Relaxed structures: Sb2SSe2

Sheets with different numbers of (0001) layers were taken from layered Sb2SSe2, stacked as in the bulk. Each sheet stands free in vacuum, and its atoms and in-plane lattice relaxed.

Sb2SSe2 (R3m), relaxed in HSE06+D3 (VASP):
{"group": "R3m", "cell": {"a": 3.959, "c": 28.912}, "sites": [["S", "3a", 0, 0, 0.1754], ["Sb", "3a", 0, 0, 0.7948], ["Sb", "3a", 0, 0, 0.9973], ["Se", "3a", 0, 0, 0.3965], ["Se", "3a", 0, 0, 0.6103]]}

Sb2SSe2 (R3m), relaxed in rVV10 (our DFT code):
{"group": "R3m", "cell": {"a": 4.076, "c": 28.283}, "sites": [["S", "3a", 0, 0, 0.8193], ["Sb", "3a", 0, 0, 0.0058], ["Sb", "3a", 0, 0, 0.2021], ["Se", "3a", 0, 0, 0.3952], ["Se", "3a", 0, 0, 0.6031]]}

A sheet of Sb2SSe2 (R3m), 1 layer, relaxed in HSE06+D3 (VASP):
5
Lattice="3.9545 0 0 -1.9772 3.4247 0 0 0 19.8605" pbc="T T F"
Se 1.977 1.142 6.571
Sb 0 0 8.133
Se 0 2.283 10.03
Sb 1.977 1.142 11.93
S 0 0 13.293

A sheet of Sb2SSe2 (R3m), 1 layer, relaxed in rVV10 (our DFT code):
5
Lattice="4.0504 0 0 -2.0252 3.5077 0 0 0 19.8605" pbc="T T F"
Se 2.025 1.169 6.481
Sb 0 0 8.081
Se 0 2.338 10.03
Sb 2.025 1.169 11.988
S 0 0 13.376

A sheet of Sb2SSe2 (R3m), 1 layer, relaxed in r2SCAN+D3(BJ) (our DFT code):
5
Lattice="3.9702 0 0 -1.9851 3.4383 0 0 0 19.8605" pbc="T T F"
Se 1.985 1.146 6.55
Sb 0 0 8.123
Se 0 2.292 10.029
Sb 1.985 1.146 11.94
S 0 0 13.314

A sheet of Sb2SSe2 (R3m), 2 layers, relaxed in HSE06+D3 (VASP):
10
Lattice="3.9561 0 0 -1.9781 3.4261 0 0 0 29.3047" pbc="T T F"
Se 1.978 1.142 6.464
Sb 0 0 8.024
Se 0 2.284 9.92
Sb 1.978 1.142 11.815
S 0 0 13.178
Se 0 2.284 16.131
Sb 1.978 1.142 17.691
Se 0 0 19.583
Sb 0 2.284 21.483
S 1.978 1.142 22.844

A sheet of Sb2SSe2 (R3m), 2 layers, relaxed in rVV10 (our DFT code):
10
Lattice="4.0631 0 0 -2.0315 3.5187 0 0 0 29.3047" pbc="T T F"
Se 2.032 1.173 6.477
Sb 0 0 8.066
Se 0 2.346 10.013
Sb 2.032 1.173 11.957
S 0 0 13.356
Se 0 2.346 15.951
Sb 2.032 1.173 17.552
Se 0 0 19.491
Sb 0 2.346 21.446
S 2.032 1.173 22.824

A sheet of Sb2SSe2 (R3m), 2 layers, relaxed in r2SCAN+D3(BJ) (our DFT code):
10
Lattice="3.9744 0 0 -1.9872 3.4419 0 0 0 29.3047" pbc="T T F"
Se 1.987 1.147 6.508
Sb 0 0 8.077
Se 0 2.295 9.981
Sb 1.987 1.147 11.884
S 0 0 13.26
Se 0 2.295 16.05
Sb 1.987 1.147 17.622
Se 0 0 19.521
Sb 0 2.295 21.43
S 1.987 1.147 22.799

A sheet of Sb2SSe2 (R3m), 3 layers, relaxed in HSE06+D3 (VASP):
15
Lattice="3.9568 0 0 -1.9784 3.4267 0 0 0 38.7489" pbc="T T F"
Se 1.978 1.142 6.339
Sb 0 0 7.898
Se 0 2.284 9.794
Sb 1.978 1.142 11.689
S 0 0 13.051
Se 0 2.284 16.024
Sb 1.978 1.142 17.582
Se 0 0 19.473
Sb 0 2.284 21.368
S 1.978 1.142 22.727
Se 0 0 25.703
Sb 0 2.284 27.262
Se 1.978 1.142 29.153
Sb 0 0 31.053
S 0 2.284 32.412

A sheet of Sb2SSe2 (R3m), 3 layers, relaxed in rVV10 (our DFT code):
15
Lattice="4.0678 0 0 -2.0339 3.5228 0 0 0 38.7489" pbc="T T F"
Se 2.034 1.174 6.482
Sb 0 0 8.067
Se 0 2.349 10.014
Sb 2.034 1.174 11.952
S 0 0 13.35
Se 0 2.349 15.938
Sb 2.034 1.174 17.533
Se 0 0 19.477
Sb 0 2.349 21.417
S 2.034 1.174 22.812
Se 0 0 25.399
Sb 0 2.349 26.998
Se 2.034 1.174 28.936
Sb 0 0 30.89
S 0 2.349 32.265

A sheet of Sb2SSe2 (R3m), 3 layers, relaxed in r2SCAN+D3(BJ) (our DFT code):
15
Lattice="3.9765 0 0 -1.9883 3.4438 0 0 0 38.7489" pbc="T T F"
Se 1.988 1.148 6.475
Sb 0 0 8.043
Se 0 2.296 9.947
Sb 1.988 1.148 11.848
S 0 0 13.223
Se 0 2.296 16.006
Sb 1.988 1.148 17.575
Se 0 0 19.474
Sb 0 2.296 21.374
S 1.988 1.148 22.747
Se 0 0 25.531
Sb 0 2.296 27.102
Se 1.988 1.148 29.001
Sb 0 0 30.908
S 0 2.296 32.277
